Relaxed structures: In5GaP2Sb4

Biaxial strain was applied to In5GaP2Sb4 in the (001) plane. Positive strain is tensile. Indices refer to the conventional cell of the ordered crystal (Cm). The atoms and the rest of the lattice relaxed, so that the only stress is the imposed one.

In5GaP2Sb4 (Cm), -2% biaxial strain in the (001) plane, relaxed in PBE (VASP):
{"group": "Cm", "cell": {"a": 22.852, "b": 4.394, "c": 7.836, "beta": 108.88}, "sites": [["Ga", "2a", 0.3433, 0.5, 0.5116], ["In", "2a", 0.1688, 0, 0.4953], ["In", "2a", 0.1689, 0.5, 0.0002], ["In", "2a", 0.3415, 0, 0.0066], ["In", "2a", 0.4885, 0.5, 0.984], ["In", "2a", 0.4887, 0, 0.4872], ["P", "2a", 0.4535, 0.5, 0.6201], ["P", "2a", 0.4593, 0, 0.1264], ["Sb", "2a", 0.119, 0, 0.1195], ["Sb", "2a", 0.1206, 0.5, 0.6237], ["Sb", "2a", 0.2982, 0.5, 0.151], ["Sb", "2a", 0.2997, 0, 0.6245]]}

In5GaP2Sb4 (Cm), -1% biaxial strain in the (001) plane, relaxed in PBE (VASP):
{"group": "Cm", "cell": {"a": 23.085, "b": 4.439, "c": 7.803, "beta": 109.18}, "sites": [["Ga", "2a", 0.1568, 0, 0.4892], ["In", "2a", 0.011, 0.5, 0.5109], ["In", "2a", 0.0111, 0, 0.014], ["In", "2a", 0.1584, 0.5, 0.9933], ["In", "2a", 0.331, 0.5, 0.5023], ["In", "2a", 0.3311, 0, 0.9976], ["P", "2a", 0.041, 0.5, 0.874], ["P", "2a", 0.047, 0, 0.3803], ["Sb", "2a", 0.2003, 0.5, 0.378], ["Sb", "2a", 0.202, 0, 0.8522], ["Sb", "2a", 0.3793, 0, 0.3771], ["Sb", "2a", 0.3809, 0.5, 0.8812]]}

In5GaP2Sb4 (Cm), +1% biaxial strain in the (001) plane, relaxed in PBE (VASP):
{"group": "Cm", "cell": {"a": 23.413, "b": 4.529, "c": 7.732, "beta": 108.74}, "sites": [["Ga", "2a", 0.1566, 0, 0.8237], ["In", "2a", 0.0106, 0, 0.0109], ["In", "2a", 0.0108, 0.5, 0.5137], ["In", "2a", 0.1581, 0.5, 0.3242], ["In", "2a", 0.3305, 0.5, 0.163], ["In", "2a", 0.3312, 0, 0.6684], ["P", "2a", 0.0416, 0.5, 0.2086], ["P", "2a", 0.0475, 0, 0.7144], ["Sb", "2a", 0.2004, 0.5, 0.0186], ["Sb", "2a", 0.2024, 0, 0.5471], ["Sb", "2a", 0.3794, 0, 0.379], ["Sb", "2a", 0.381, 0.5, 0.8785]]}

In5GaP2Sb4 (Cm), +2% biaxial strain in the (001) plane, relaxed in PBE (VASP):
{"group": "Cm", "cell": {"a": 23.508, "b": 4.574, "c": 7.701, "beta": 108.03}, "sites": [["Ga", "2a", 0.1565, 0, 0.8237], ["In", "2a", 0.0105, 0, 0.0122], ["In", "2a", 0.0107, 0.5, 0.5148], ["In", "2a", 0.1579, 0.5, 0.3249], ["In", "2a", 0.3302, 0.5, 0.1641], ["In", "2a", 0.3311, 0, 0.6697], ["P", "2a", 0.0419, 0.5, 0.209], ["P", "2a", 0.0477, 0, 0.7148], ["Sb", "2a", 0.2004, 0.5, 0.017], ["Sb", "2a", 0.2026, 0, 0.5453], ["Sb", "2a", 0.3794, 0, 0.3774], ["Sb", "2a", 0.381, 0.5, 0.8771]]}

In5GaP2Sb4 (Cm), +2% biaxial strain in the (001) plane, other dimensions held, relaxed in PBE (VASP):
{"group": "Cm", "cell": {"a": 23.605, "b": 4.574, "c": 7.785, "beta": 108.55}, "sites": [["Ga", "2a", 0.1566, 0, 0.8236], ["In", "2a", 0.0105, 0, 0.0109], ["In", "2a", 0.0107, 0.5, 0.5135], ["In", "2a", 0.158, 0.5, 0.3247], ["In", "2a", 0.3305, 0.5, 0.1634], ["In", "2a", 0.3313, 0, 0.6687], ["P", "2a", 0.0419, 0.5, 0.2088], ["P", "2a", 0.0477, 0, 0.7146], ["Sb", "2a", 0.2004, 0.5, 0.0186], ["Sb", "2a", 0.2024, 0, 0.5467], ["Sb", "2a", 0.3792, 0, 0.3785], ["Sb", "2a", 0.3808, 0.5, 0.878]]}
